Relaxed structures: Ca3In2As4

In Ca3In2As4, every As atom was replaced by P, Sb or Bi. Each began in the structure of Ca3In2As4, and the atoms and the lattice relaxed within its symmetry.

Ca3In2P4 (Pnnm), held on the lattice of Ca3In2As4, relaxed in PBEsol (VASP):
{"group": "Pnnm", "cell": {"a": 6.517, "b": 16.038, "c": 4.326}, "sites": [["Ca", "2a", 0, 0, 0], ["Ca", "4g", 0.2278, 0.3059, 0.5], ["In", "4g", 0.1382, 0.5881, 0], ["P", "4g", 0.2382, 0.1708, 0], ["P", "4g", 0.2444, 0.9316, 0.5]]}
